SrCo2GeP (Cm)

This crystal was built from SrCo2GeP (I4mm) by rearranging the P and Ge atoms into a pattern of space group Cm.

How was it computed?
We optimised the atoms and lattice with plane-wave PBEsol in VASP, keeping the symmetry. We then ran r2SCAN (GPAW) on the result. For comparison we relaxed it with the machine-learned potential MACE-MPA-0.

Computing times, on virtual CPUs of a shared Intel Xeon server
Method | k-points | One run
PBEsol (VASP) | 7×7×7 | not given
r2SCAN (GPAW) | 7×7×7 | 2.4 h on 8 CPUs
MACE-MPA-0 | n/a | under 1 s on 1 CPU
PBEsol+DMFT (w2dynamics) | 8×8×8 | not given
One run is the wall time to compute the 15-atom cell from scratch, at fixed geometry with those k-points, plus any analysis of its bands, orbitals and charges, which differs between methods. DMFT's k-points and times are for primitive cells, which can have fewer atoms, and one run covers its bands and all the iterations of its loop.

The formation energy's elemental references include orthorhombic P. The spins were started parallel, and another order may lie lower.

Where are the atoms?
data_SrCo2GeP
_symmetry_space_group_name_H-M 'Cm'
_symmetry_Int_Tables_number 8
_cell_length_a 10.76
_cell_length_b 5.504
_cell_length_c 9.861
_cell_angle_alpha 90
_cell_angle_beta 122.97
_cell_angle_gamma 90
loop_
_atom_site_label
_atom_site_fract_x
_atom_site_fract_y
_atom_site_fract_z
P1 0.644 0 0.0001
Ge1 0.3005 0 0.3348
Ge2 0.9624 0 0.6657
Co1 0.3268 0.2576 0.1634
Co2 0.4941 0.258 0.4946
Co3 0.1625 0.25 0.8419
P2 0.0113 0 0.3321
Ge3 0.6872 0 0.666
P3 0.3382 0 0.0011
Sr1 0.9937 0 0.0048
Sr2 0.6488 0 0.321
Sr3 0.3284 0 0.6747

What is known of its stability?
At 0 K, MACE-MPA-0 finds no imaginary vibration in a supercell of 60 atoms.

What does the calculation predict?
Method | Formation energy (eV/atom) | Spin moment per atom (μB) | Volume per atom (Å³) | Bulk modulus (GPa)
PBEsol | −0.687 | 0.12 | 16.33 | n/a
MACE-MPA-0 | −0.639 | n/a | 17.29 | 68
r2SCAN | n/a | 0.15 | n/a | n/a

It has no band gap in PBEsol, and the states at the Fermi level are mainly Co d. Dynamical mean-field theory (PBEsol+DMFT in w2dynamics; U = 7.3 eV and J = 0.88 eV on Co d; a static U of 2 eV on P p) describes the paramagnet at 600 K. Such results depend on U and J, and some true Mott insulators stay metals. The paramagnet is a Fermi liquid. It has a mass enhancement of 1.4 and no large unscreened d moment.